Relaxed structures: Cu3SbS4

In Cu3SbS4, one Sb atom in 4 was replaced by Li or Au. All runs used one cell of 32 atoms, in which the atoms and the lattice relaxed.

Cu3SbS4 (I-42m), relaxed in r2SCAN+D4:
{"group": "I-42m", "cell": {"a": 5.347, "c": 10.691}, "sites": [["Cu", "2a", 0, 0, 0], ["Cu", "4d", 0, 0.5, 0.25], ["S", "8i", 0.2379, 0.2379, 0.1318], ["Sb", "2b", 0, 0, 0.5]]}

Li substituting for Sb in Cu3SbS4 (I-42m), 1 in 4, relaxed in r2SCAN:
{"group": "I-4m2", "cell": {"a": 7.532, "c": 21.459}, "sites": [["Cu", "4e", 0, 0, 0.2478], ["Cu", "4f", 0, 0.5, 0.0043], ["Cu", "16j", 0.2412, 0.2527, 0.1228], ["Li", "2a", 0, 0, 0], ["S", "8i", 0, 0.2332, 0.3151], ["S", "8i", 0, 0.2385, 0.8187], ["S", "8i", 0, 0.2584, 0.0641], ["S", "8i", 0, 0.2638, 0.5658], ["Sb", "2b", 0, 0, 0.5], ["Sb", "2c", 0, 0.5, 0.25], ["Sb", "2d", 0, 0.5, 0.75]]}

Li substituting for Sb in Cu3SbS4 (I-42m), 1 in 4, relaxed in PBEsol:
{"group": "I-4m2", "cell": {"a": 7.483, "c": 21.223}, "sites": [["Cu", "4e", 0, 0, 0.2482], ["Cu", "4f", 0, 0.5, 0.0037], ["Cu", "16j", 0.2429, 0.2526, 0.1229], ["Li", "2a", 0, 0, 0], ["S", "8i", 0, 0.2293, 0.3167], ["S", "8i", 0, 0.2341, 0.8193], ["S", "8i", 0, 0.2589, 0.0642], ["S", "8i", 0, 0.2689, 0.5665], ["Sb", "2b", 0, 0, 0.5], ["Sb", "2c", 0, 0.5, 0.25], ["Sb", "2d", 0, 0.5, 0.75]]}

Li substituting for Sb in Cu3SbS4 (I-42m), 1 in 4, relaxed in HSE06:
{"group": "I-4m2", "cell": {"a": 7.564, "c": 21.726}, "sites": [["Cu", "4e", 0, 0, 0.2464], ["Cu", "4f", 0, 0.5, 0.0037], ["Cu", "16j", 0.2381, 0.2539, 0.1241], ["Li", "2a", 0, 0, 0], ["S", "8i", 0, 0.2388, 0.3119], ["S", "8i", 0, 0.2467, 0.8173], ["S", "8i", 0, 0.2537, 0.5652], ["S", "8i", 0, 0.2652, 0.0651], ["Sb", "2b", 0, 0, 0.5], ["Sb", "2c", 0, 0.5, 0.25], ["Sb", "2d", 0, 0.5, 0.75]]}

Au substituting for Sb in Cu3SbS4 (I-42m), 1 in 4, relaxed in r2SCAN:
{"group": "I-4m2", "cell": {"a": 7.582, "c": 21.289}, "sites": [["Au", "2a", 0, 0, 0], ["Cu", "4e", 0, 0, 0.2488], ["Cu", "4f", 0, 0.5, 0.0036], ["Cu", "16j", 0.2433, 0.2524, 0.1233], ["S", "8i", 0, 0.2349, 0.3159], ["S", "8i", 0, 0.2378, 0.8179], ["S", "8i", 0, 0.2615, 0.0641], ["S", "8i", 0, 0.2632, 0.5655], ["Sb", "2b", 0, 0, 0.5], ["Sb", "2c", 0, 0.5, 0.25], ["Sb", "2d", 0, 0.5, 0.75]]}

Au substituting for Sb in Cu3SbS4 (I-42m), 1 in 4, relaxed in PBEsol:
{"group": "I-4m2", "cell": {"a": 7.526, "c": 21.093}, "sites": [["Au", "2a", 0, 0, 0], ["Cu", "4e", 0, 0, 0.2494], ["Cu", "4f", 0, 0.5, 0.0032], ["Cu", "16j", 0.2449, 0.2517, 0.1233], ["S", "8i", 0, 0.2308, 0.3175], ["S", "8i", 0, 0.2327, 0.8184], ["S", "8i", 0, 0.2614, 0.0642], ["S", "8i", 0, 0.2684, 0.5662], ["Sb", "2b", 0, 0, 0.5], ["Sb", "2c", 0, 0.5, 0.25], ["Sb", "2d", 0, 0.5, 0.75]]}

Au substituting for Sb in Cu3SbS4 (I-42m), 1 in 4, relaxed in r2SCAN+D4:
{"group": "I-4m2", "cell": {"a": 7.547, "c": 21.197}, "sites": [["Au", "2a", 0, 0, 0], ["Cu", "4e", 0, 0, 0.2487], ["Cu", "4f", 0, 0.5, 0.0035], ["Cu", "16j", 0.2437, 0.2525, 0.1233], ["S", "8i", 0, 0.2345, 0.3158], ["S", "8i", 0, 0.2377, 0.8179], ["S", "8i", 0, 0.2617, 0.0642], ["S", "8i", 0, 0.2637, 0.5656], ["Sb", "2b", 0, 0, 0.5], ["Sb", "2c", 0, 0.5, 0.25], ["Sb", "2d", 0, 0.5, 0.75]]}

Au substituting for Sb in Cu3SbS4 (I-42m), 1 in 4, relaxed in HSE06:
{"group": "I-4m2", "cell": {"a": 7.649, "c": 21.258}, "sites": [["Au", "2a", 0, 0, 0], ["Cu", "4e", 0, 0, 0.2483], ["Cu", "4f", 0, 0.5, 0.0029], ["Cu", "16j", 0.2399, 0.2537, 0.1229], ["S", "8i", 0, 0.2437, 0.3142], ["S", "8i", 0, 0.2462, 0.8165], ["S", "8i", 0, 0.2536, 0.5652], ["S", "8i", 0, 0.2607, 0.0618], ["Sb", "2b", 0, 0, 0.5], ["Sb", "2c", 0, 0.5, 0.25], ["Sb", "2d", 0, 0.5, 0.75]]}
